Relaxed structures: Ga2AlP2As

In Ga2AlP2As, every As atom was replaced by N or Sb. Each began in the structure of Ga2AlP2As, and the atoms and the lattice relaxed within its symmetry.

Ga2AlP2As (I-4m2), relaxed in LDA (CP2K):
{"group": "I-4m2", "cell": {"a": 3.883, "c": 16.408}, "sites": [["Al", "2a", 0, 0, 0], ["As", "2c", 0, 0.5, 0.25], ["Ga", "4e", 0, 0, 0.3372], ["P", "4f", 0, 0.5, 0.5812]]}

Ga2AlP2N (I-4m2), relaxed in LDA (CP2K):
{"group": "I-4m2", "cell": {"a": 3.618, "c": 15.239}, "sites": [["Al", "2a", 0, 0, 0], ["Ga", "4e", 0, 0, 0.3143], ["N", "2c", 0, 0.5, 0.25], ["P", "4f", 0, 0.5, 0.593]]}

Ga2AlP2Sb (I-4m2), relaxed in LDA (CP2K):
{"group": "I-4m2", "cell": {"a": 3.99, "c": 16.789}, "sites": [["Al", "2a", 0, 0, 0], ["Ga", "4e", 0, 0, 0.3454], ["P", "4f", 0, 0.5, 0.5768], ["Sb", "2c", 0, 0.5, 0.25]]}

Ga2AlP2Sb (I-4m2), held on the lattice of Ga2AlP2As, relaxed in PBEsol (VASP):
{"group": "I-4m2", "cell": {"a": 3.911, "c": 16.521}, "sites": [["Al", "2a", 0, 0, 0], ["Ga", "4e", 0, 0, 0.3463], ["P", "4f", 0, 0.5, 0.5768], ["Sb", "2c", 0, 0.5, 0.25]]}

Ga2AlP2Sb (I-4m2), held on the lattice of Ga2AlP2As, relaxed in LDA (CP2K):
{"group": "I-4m2", "cell": {"a": 3.883, "c": 16.408}, "sites": [["Al", "2a", 0, 0, 0], ["Ga", "4e", 0, 0, 0.3459], ["P", "4f", 0, 0.5, 0.5767], ["Sb", "2c", 0, 0.5, 0.25]]}
